Trigonal InAl6P7 from first principles

InAl6P7 was modelled from InAl6As7 (R3m; itself made from AlAs by substitution) by replacing As by P.

Method
VASP relaxed the cell in HSE06, with PBE PAW potentials (Al, P, In_d), a 450 eV cutoff, Gaussian smearing of 0.02 eV, 25% exact exchange screened at 0.2 1/Å, and energies, forces and stresses corrected to twice the k-points along each axis by r2SCAN's change. A copy was also relaxed with r2SCAN (VASP) and the machine-learned potential PET-OMat-S.

Computing times, on virtual CPUs of a shared Intel Xeon server
Method | k-points | One run
HSE06 (VASP) | 3×3×3 | 7 min on 8 CPUs
r2SCAN (VASP) | 7×7×7 | 3.3 min on 4 CPUs
PET-OMat-S | n/a | under 1 s on 1 CPU
One run is the wall time to compute the 14-atom cell from scratch, at fixed geometry with those k-points, plus any analysis of its bands, orbitals and charges, which differs between methods. Semilocal runs correct the energies, forces and stresses of HSE06 (VASP) for a coarse k-mesh, and a single run's time leaves them out.

The formation energy's elemental references include orthorhombic P. The HSE06 k-mesh is coarse, which can put its gap about 0.1 eV off.

Structure
The crystal is trigonal (R3m). Its primitive cell in extended XYZ format, in Å:
14
Lattice="1.9547 3.3856 0 -1.9547 3.3856 0 0 -2.2571 22.3749" pbc="T T T"
Al 0 4.514 22.234
Al 0 0 19.096
Al 0 2.257 15.954
Al 0 4.514 12.813
Al 0 0 9.672
Al 0 2.257 6.529
P 0 0 21.466
P 0 2.257 18.324
P 0 4.514 15.182
P 0 0 12.041
P 0 2.257 8.9
P 0 4.514 5.764
P 0 0 2.21
In 0 4.514 3.219

Properties
Band gap (eV): HSE06 gives 1.75, r2SCAN gives 1.34
Formation energy (eV/atom): HSE06 gives −0.657, r2SCAN gives −0.678, PET-OMat-S gives −0.559
Volume per atom (Å³): HSE06 gives 21.15, r2SCAN gives 21.18, PET-OMat-S gives 21.60
Bulk modulus (GPa): PET-OMat-S gives 79
Harmonic-mean electron mass (m_e): r2SCAN gives 0.336
Harmonic-mean hole mass (m_e): r2SCAN gives 0.41

In HSE06 the gap is indirect; the valence edge is mainly P p.

Stability
At 0 K, PET-OMat-S finds no imaginary vibration in a supercell of 56 atoms.